Computed properties of Au3Hg2 (C2/m)

This crystal was modelled from Au3Cd2 (C2/m; itself made from Au by substitution) by replacing Cd by Hg.

We optimised the atoms and lattice with plane-wave PBEsol in VASP, keeping the symmetry.

Computing times, on virtual CPUs of a shared server
Method | k-points | One run
PBEsol (VASP) | 10×10×10 | 3.3 min on 2 CPUs
r2SCAN+rVV10 (VASP) | 10×10×10 | 4.9 min on 8 CPUs
One run is the wall time to compute the 5-atom cell from scratch, at fixed geometry with those k-points, plus any analysis of its bands, orbitals and charges, which differs between methods.

A machine-learned potential finds that this structure, once disturbed, distorts and gains at least 66 meV per atom. The density of states is a broadened average over interpolated bands, and can be 20% or more from the value at the Fermi level itself.

data_Au3Hg2
_symmetry_space_group_name_H-M 'C2/m'
_symmetry_Int_Tables_number 12
_cell_length_a 9.2
_cell_length_b 4.159
_cell_length_c 6.592
_cell_angle_alpha 90
_cell_angle_beta 132.92
_cell_angle_gamma 90
loop_
_atom_site_label
_atom_site_fract_x
_atom_site_fract_y
_atom_site_fract_z
Hg1 0.0951 0 0.2961
Au1 0.7025 0 0.1005
Au2 0 0.5 0.5

Property | PBEsol
Formation energy (eV/atom) | 0.046
Volume per atom (Å³) | 18.47
Density of states at E_F (states/eV per atom) | 0.27

It has no band gap in PBEsol. Local-orbital PBEsol in the program SIESTA disagrees on the formation energy, giving −0.162 eV/atom. The machine-learned potential PET-MAD-S 1.6 has no result, as it relaxes the parent to another structure.

At 0 K, local-orbital PBEsol in the program SIESTA finds no imaginary vibration at the zone centre. In PBEsol it is unstable against its elements.